Crystal record: Mo2RuCo (P4/mmm)

Mo2RuCo was built from Ta2RuCo (P4/mmm; itself made from TiRu by substitution) by replacing Ta by Mo.

We optimised the atoms and lattice with plane-wave PBEsol, keeping the symmetry. For comparison we relaxed it with the machine-learned potential MACE-MPA-0 and r2SCAN.

Computing times, on virtual CPUs of a shared Intel Xeon (Granite Rapids) server
Method | k-points | One run
PBEsol | 13×13×6 | 32 s on 1 CPU
r2SCAN | 13×13×6 | 62 s on 1 CPU
MACE-MPA-0 | n/a | under 1 s on 1 CPU
One run is the wall time to compute the 4-atom cell from scratch, at fixed geometry with those k-points, plus any analysis of its bands, orbitals and charges, which differs between methods.

The cell's proportions changed by 30% as it relaxed. The density of states is a broadened average over interpolated bands, and can be 20% or more from the value at the Fermi level itself. The properties listed below are for a state with no moment on Co. The Fermi velocity is from interpolated bands, which at times puts it 10 to 20% too low.

data_Mo2RuCo
_symmetry_space_group_name_H-M 'P4/mmm'
_symmetry_Int_Tables_number 123
_cell_length_a 2.685
_cell_length_b 2.685
_cell_length_c 7.46
_cell_angle_alpha 90
_cell_angle_beta 90
_cell_angle_gamma 90
loop_
_atom_site_label
_atom_site_fract_x
_atom_site_fract_y
_atom_site_fract_z
Co1 0.5 0.5 0
Ru1 0.5 0.5 0.5
Mo1 0 0 0.2394

Property | PBEsol | MACE-MPA-0 | r2SCAN
Formation energy (eV/atom) | 0.049 | 0.073 | 0.146
Volume per atom (Å³) | 13.45 | 13.99 | 13.65
Bulk modulus (GPa) | 291 | 253 | 284
Density of states at E_F (states/eV per atom) | 0.93 | n/a | 0.89
Shear modulus (GPa) | 129 | 98 | 124
Debye temperature from elasticity (K) | 481 | 424 | 473
Highest phonon at Γ (cm⁻¹) | 254 | 184 | 253
Mean Fermi velocity (10⁵ m/s) | 4.6 | n/a | 4.8

It has no band gap in PBEsol, and the states at the Fermi level are mainly Mo d, Co d and Ru d.

At 0 K, PBEsol finds no imaginary vibration at the zone centre. In PBEsol it is unstable against its elements.